Relaxed structures: MoCrC2

In MoCrC2, one Cr atom in 8 (site 1 of 2) was replaced by V, Mn or Ni. All runs used one cell of 32 atoms, in which the atoms and the lattice relaxed.

MoCrC2 (P-3m1), relaxed in r2SCAN:
{"group": "P-3m1", "cell": {"a": 5.663, "c": 5.451}, "sites": [["C", "2d", "1/3", "2/3", 0.2315], ["C", "6i", 0.1676, 0.3351, 0.7567], ["Cr", "1b", 0, 0, 0.5], ["Cr", "3e", 0, 0.5, 0], ["Mo", "1a", 0, 0, 0], ["Mo", "3f", 0, 0.5, 0.5]]}

MoCrC2 (P-3m1), relaxed in PBEsol:
{"group": "P-3m1", "cell": {"a": 5.609, "c": 5.45}, "sites": [["C", "2d", "1/3", "2/3", 0.268], ["C", "6i", 0.1676, 0.3351, 0.7435], ["Cr", "1a", 0, 0, 0], ["Cr", "3f", 0, 0.5, 0.5], ["Mo", "1b", 0, 0, 0.5], ["Mo", "3e", 0, 0.5, 0]]}

MoCrC2 (P-3m1), relaxed in r2SCAN+rVV10:
{"group": "P-3m1", "cell": {"a": 5.651, "c": 5.448}, "sites": [["C", "2d", "1/3", "2/3", 0.2313], ["C", "6i", 0.1676, 0.3352, 0.7568], ["Cr", "1b", 0, 0, 0.5], ["Cr", "3e", 0, 0.5, 0], ["Mo", "1a", 0, 0, 0], ["Mo", "3f", 0, 0.5, 0.5]]}

MoCrC2 (P-3m1), relaxed in HSE06:
{"group": "P-3m1", "cell": {"a": 5.595, "c": 5.446}, "sites": [["C", "2d", "1/3", "2/3", 0.2687], ["C", "6i", 0.1677, 0.3354, 0.7429], ["Cr", "1a", 0, 0, 0], ["Cr", "3f", 0, 0.5, 0.5], ["Mo", "1b", 0, 0, 0.5], ["Mo", "3e", 0, 0.5, 0]]}

V substituting for Cr (site 1 of 2) in MoCrC2 (P-3m1), 1 in 8, relaxed in r2SCAN:
{"group": "C2/m", "cell": {"a": 9.83, "b": 5.681, "c": 10.908, "beta": 90.01}, "sites": [["C", "4i", 0.1668, 0.5, 0.6155], ["C", "4i", 0.1676, 0, 0.1225], ["C", "4i", 0.1677, 0, 0.6211], ["C", "4i", 0.1686, 0.5, 0.117], ["C", "8j", 0.0838, 0.2514, 0.3787], ["C", "8j", 0.0841, 0.2485, 0.8769], ["Cr", "2d", 0, 0.5, 0.5], ["Cr", "4e", 0.25, 0.25, 0], ["Cr", "4f", 0.25, 0.25, 0.5], ["Cr", "4i", 0.0005, 0, 0.2502], ["Mo", "2a", 0, 0, 0], ["Mo", "2c", 0, 0, 0.5], ["Mo", "4i", 0.0001, 0.5, 0.7501], ["Mo", "8j", 0.2496, 0.2491, 0.2505], ["V", "2b", 0, 0.5, 0]]}

V substituting for Cr (site 1 of 2) in MoCrC2 (P-3m1), 1 in 8, relaxed in PBEsol:
{"group": "C2/m", "cell": {"a": 9.732, "b": 5.624, "c": 10.912, "beta": 90.02}, "sites": [["C", "4i", 0.1668, 0.5, 0.1157], ["C", "4i", 0.1676, 0, 0.6225], ["C", "4i", 0.1677, 0, 0.1212], ["C", "4i", 0.1685, 0.5, 0.6173], ["C", "8j", 0.0838, 0.2514, 0.8786], ["C", "8j", 0.0841, 0.2484, 0.3767], ["Cr", "2b", 0, 0.5, 0], ["Cr", "4e", 0.25, 0.25, 0], ["Cr", "4f", 0.25, 0.25, 0.5], ["Cr", "4i", 0.0002, 0, 0.7503], ["Mo", "2a", 0, 0, 0], ["Mo", "2c", 0, 0, 0.5], ["Mo", "4i", 0.0001, 0.5, 0.2499], ["Mo", "8j", 0.2497, 0.2493, 0.7505], ["V", "2d", 0, 0.5, 0.5]]}

V substituting for Cr (site 1 of 2) in MoCrC2 (P-3m1), 1 in 8, relaxed in r2SCAN+rVV10:
{"group": "C2/m", "cell": {"a": 9.807, "b": 5.668, "c": 10.903, "beta": 90.01}, "sites": [["C", "4i", 0.1668, 0.5, 0.1154], ["C", "4i", 0.1676, 0, 0.6224], ["C", "4i", 0.1677, 0, 0.1211], ["C", "4i", 0.1686, 0.5, 0.6169], ["C", "8j", 0.0838, 0.2514, 0.8787], ["C", "8j", 0.0841, 0.2485, 0.3769], ["Cr", "2b", 0, 0.5, 0], ["Cr", "4e", 0.25, 0.25, 0], ["Cr", "4f", 0.25, 0.25, 0.5], ["Cr", "4i", 0.0004, 0, 0.7502], ["Mo", "2a", 0, 0, 0], ["Mo", "2c", 0, 0, 0.5], ["Mo", "4i", 0.0001, 0.5, 0.2501], ["Mo", "8j", 0.2496, 0.2491, 0.7505], ["V", "2d", 0, 0.5, 0.5]]}

V substituting for Cr (site 1 of 2) in MoCrC2 (P-3m1), 1 in 8, relaxed in HSE06:
{"group": "C2/m", "cell": {"a": 9.699, "b": 5.621, "c": 10.896, "beta": 90.01}, "sites": [["C", "4i", 0.1669, 0.5, 0.6154], ["C", "4i", 0.1678, 0, 0.1226], ["C", "4i", 0.1681, 0, 0.6207], ["C", "4i", 0.1692, 0.5, 0.1167], ["C", "8j", 0.0836, 0.2516, 0.3788], ["C", "8j", 0.084, 0.2481, 0.877], ["Cr", "2d", 0, 0.5, 0.5], ["Cr", "4e", 0.25, 0.25, 0], ["Cr", "4f", 0.25, 0.25, 0.5], ["Cr", "4i", 0.0008, 0, 0.2502], ["Mo", "2a", 0, 0, 0], ["Mo", "2c", 0, 0, 0.5], ["Mo", "4i", 0.0001, 0.5, 0.7507], ["Mo", "8j", 0.2496, 0.2488, 0.2506], ["V", "2b", 0, 0.5, 0]]}

Mn substituting for Cr (site 1 of 2) in MoCrC2 (P-3m1), 1 in 8, relaxed in r2SCAN:
{"group": "C2/m", "cell": {"a": 9.804, "b": 5.657, "c": 10.887, "beta": 90.01}, "sites": [["C", "4i", 0.1662, 0.5, 0.1151], ["C", "4i", 0.1666, 0.5, 0.616], ["C", "4i", 0.1676, 0, 0.6218], ["C", "4i", 0.1677, 0, 0.1209], ["C", "8j", 0.0837, 0.2514, 0.3781], ["C", "8j", 0.0839, 0.2517, 0.8789], ["Cr", "2d", 0, 0.5, 0.5], ["Cr", "4e", 0.25, 0.25, 0], ["Cr", "4f", 0.25, 0.25, 0.5], ["Cr", "4i", 0.0007, 0, 0.7503], ["Mn", "2b", 0, 0.5, 0], ["Mo", "2a", 0, 0, 0], ["Mo", "2c", 0, 0, 0.5], ["Mo", "4i", 0.0002, 0.5, 0.2496], ["Mo", "8j", 0.2498, 0.2494, 0.7504]]}

Mn substituting for Cr (site 1 of 2) in MoCrC2 (P-3m1), 1 in 8, relaxed in PBEsol:
{"group": "C2/m", "cell": {"a": 9.711, "b": 5.602, "c": 10.885, "beta": 90.0}, "sites": [["C", "4i", 0.1661, 0.5, 0.1154], ["C", "4i", 0.1666, 0.5, 0.6163], ["C", "4i", 0.1676, 0, 0.622], ["C", "4i", 0.1677, 0, 0.121], ["C", "8j", 0.0837, 0.2514, 0.378], ["C", "8j", 0.0838, 0.2519, 0.8788], ["Cr", "2d", 0, 0.5, 0.5], ["Cr", "4e", 0.25, 0.25, 0], ["Cr", "4f", 0.25, 0.25, 0.5], ["Cr", "4i", 0.0004, 0, 0.7503], ["Mn", "2b", 0, 0.5, 0], ["Mo", "2a", 0, 0, 0], ["Mo", "2c", 0, 0, 0.5], ["Mo", "4i", 0.0001, 0.5, 0.2497], ["Mo", "8j", 0.2499, 0.2496, 0.7504]]}

Mn substituting for Cr (site 1 of 2) in MoCrC2 (P-3m1), 1 in 8, relaxed in r2SCAN+rVV10:
{"group": "C2/m", "cell": {"a": 9.782, "b": 5.644, "c": 10.881, "beta": 90.0}, "sites": [["C", "4i", 0.1661, 0.5, 0.115], ["C", "4i", 0.1666, 0.5, 0.6159], ["C", "4i", 0.1676, 0, 0.6218], ["C", "4i", 0.1677, 0, 0.1209], ["C", "8j", 0.0837, 0.2514, 0.3781], ["C", "8j", 0.0839, 0.2518, 0.8789], ["Cr", "2d", 0, 0.5, 0.5], ["Cr", "4e", 0.25, 0.25, 0], ["Cr", "4f", 0.25, 0.25, 0.5], ["Cr", "4i", 0.0006, 0, 0.7503], ["Mn", "2b", 0, 0.5, 0], ["Mo", "2a", 0, 0, 0], ["Mo", "2c", 0, 0, 0.5], ["Mo", "4i", 0.0001, 0.5, 0.2496], ["Mo", "8j", 0.2498, 0.2494, 0.7504]]}

Mn substituting for Cr (site 1 of 2) in MoCrC2 (P-3m1), 1 in 8, relaxed in HSE06:
{"group": "C2/m", "cell": {"a": 9.685, "b": 5.59, "c": 10.88, "beta": 90.02}, "sites": [["C", "4i", 0.1661, 0.5, 0.1152], ["C", "4i", 0.1667, 0.5, 0.6159], ["C", "4i", 0.1676, 0, 0.1209], ["C", "4i", 0.1677, 0, 0.6216], ["C", "8j", 0.0837, 0.2516, 0.3783], ["C", "8j", 0.084, 0.2513, 0.8787], ["Cr", "2d", 0, 0.5, 0.5], ["Cr", "4e", 0.25, 0.25, 0], ["Cr", "4f", 0.25, 0.25, 0.5], ["Cr", "4i", 0.0009, 0, 0.7505], ["Mn", "2b", 0, 0.5, 0], ["Mo", "2a", 0, 0, 0], ["Mo", "2c", 0, 0, 0.5], ["Mo", "4i", 0.0002, 0.5, 0.2496], ["Mo", "8j", 0.2498, 0.2495, 0.7504]]}

Ni substituting for Cr (site 1 of 2) in MoCrC2 (P-3m1), 1 in 8, relaxed in r2SCAN:
{"group": "C2/m", "cell": {"a": 9.854, "b": 5.668, "c": 10.865, "beta": 90.17}, "sites": [["C", "4i", 0.1666, 0.5, 0.6161], ["C", "4i", 0.1678, 0, 0.6218], ["C", "4i", 0.1681, 0, 0.1197], ["C", "4i", 0.1688, 0.5, 0.116], ["C", "8j", 0.0827, 0.2531, 0.378], ["C", "8j", 0.0868, 0.2417, 0.8751], ["Cr", "2d", 0, 0.5, 0.5], ["Cr", "4e", 0.25, 0.25, 0], ["Cr", "4f", 0.25, 0.25, 0.5], ["Cr", "4i", 0.0025, 0, 0.7509], ["Mo", "2a", 0, 0, 0], ["Mo", "2c", 0, 0, 0.5], ["Mo", "4i", 0.0001, 0.5, 0.7514], ["Mo", "8j", 0.249, 0.25, 0.2496], ["Ni", "2b", 0, 0.5, 0]]}

Ni substituting for Cr (site 1 of 2) in MoCrC2 (P-3m1), 1 in 8, relaxed in PBEsol:
{"group": "C2/m", "cell": {"a": 9.761, "b": 5.611, "c": 10.866, "beta": 90.19}, "sites": [["C", "4i", 0.1666, 0.5, 0.6163], ["C", "4i", 0.1679, 0, 0.6219], ["C", "4i", 0.1682, 0, 0.1195], ["C", "4i", 0.1688, 0.5, 0.1163], ["C", "8j", 0.0829, 0.253, 0.3781], ["C", "8j", 0.0868, 0.2416, 0.875], ["Cr", "2d", 0, 0.5, 0.5], ["Cr", "4e", 0.25, 0.25, 0], ["Cr", "4f", 0.25, 0.25, 0.5], ["Cr", "4i", 0.0024, 0, 0.7508], ["Mo", "2a", 0, 0, 0], ["Mo", "2c", 0, 0, 0.5], ["Mo", "4i", 0.0005, 0.5, 0.7512], ["Mo", "8j", 0.2488, 0.2499, 0.2496], ["Ni", "2b", 0, 0.5, 0]]}

Ni substituting for Cr (site 1 of 2) in MoCrC2 (P-3m1), 1 in 8, relaxed in r2SCAN+rVV10:
{"group": "C2/m", "cell": {"a": 9.831, "b": 5.655, "c": 10.859, "beta": 90.17}, "sites": [["C", "4i", 0.1666, 0.5, 0.616], ["C", "4i", 0.1679, 0, 0.6218], ["C", "4i", 0.1681, 0, 0.1197], ["C", "4i", 0.1688, 0.5, 0.1158], ["C", "8j", 0.0827, 0.2531, 0.3781], ["C", "8j", 0.0867, 0.2419, 0.8752], ["Cr", "2d", 0, 0.5, 0.5], ["Cr", "4e", 0.25, 0.25, 0], ["Cr", "4f", 0.25, 0.25, 0.5], ["Cr", "4i", 0.0024, 0, 0.7509], ["Mo", "2a", 0, 0, 0], ["Mo", "2c", 0, 0, 0.5], ["Mo", "4i", 0.0002, 0.5, 0.7514], ["Mo", "8j", 0.2489, 0.25, 0.2496], ["Ni", "2b", 0, 0.5, 0]]}

Ni substituting for Cr (site 1 of 2) in MoCrC2 (P-3m1), 1 in 8, relaxed in HSE06:
{"group": "C2/m", "cell": {"a": 9.734, "b": 5.602, "c": 10.859, "beta": 90.2}, "sites": [["C", "4i", 0.1666, 0.5, 0.6161], ["C", "4i", 0.1675, 0, 0.121], ["C", "4i", 0.1681, 0, 0.6212], ["C", "4i", 0.169, 0.5, 0.1157], ["C", "8j", 0.0825, 0.2537, 0.3781], ["C", "8j", 0.0873, 0.2398, 0.8748], ["Cr", "2d", 0, 0.5, 0.5], ["Cr", "4e", 0.25, 0.25, 0], ["Cr", "4f", 0.25, 0.25, 0.5], ["Cr", "4i", 0.0016, 0, 0.7512], ["Mo", "2a", 0, 0, 0], ["Mo", "2c", 0, 0, 0.5], ["Mo", "4i", 0.0005, 0.5, 0.7515], ["Mo", "8j", 0.2487, 0.2494, 0.2498], ["Ni", "2b", 0, 0.5, 0]]}
